Relaxed structures: MgSiP2

In MgSiP2, a fraction x of the P atoms was replaced by As. Every composition used one cell of 8 atoms with 4 of these sites, and the atoms and the lattice relaxed.

MgSiP2 (I-42d), relaxed in WC (SIESTA):
{"group": "I-42d", "cell": {"a": 5.767, "c": 10.087}, "sites": [["Mg", "4a", 0, 0, 0], ["P", "8d", 0.2073, 0.75, 0.625], ["Si", "4b", 0, 0, 0.5]]}

MgSiAsP (I212121), relaxed in WC (SIESTA):
{"group": "I2_12_12_1", "cell": {"a": 5.816, "b": 5.91, "c": 10.355}, "sites": [["As", "4a", 0.2172, 0, 0.25], ["Mg", "4c", 0, 0.25, 0.6155], ["P", "4b", 0.25, 0.4539, 0], ["Si", "4c", 0, 0.25, 0.1211]]}

MgSiAs2 (I-42d), relaxed in WC (SIESTA):
{"group": "I-42d", "cell": {"a": 5.97, "c": 10.621}, "sites": [["As", "8d", 0.2135, 0.75, 0.625], ["Mg", "4a", 0, 0, 0], ["Si", "4b", 0, 0, 0.5]]}
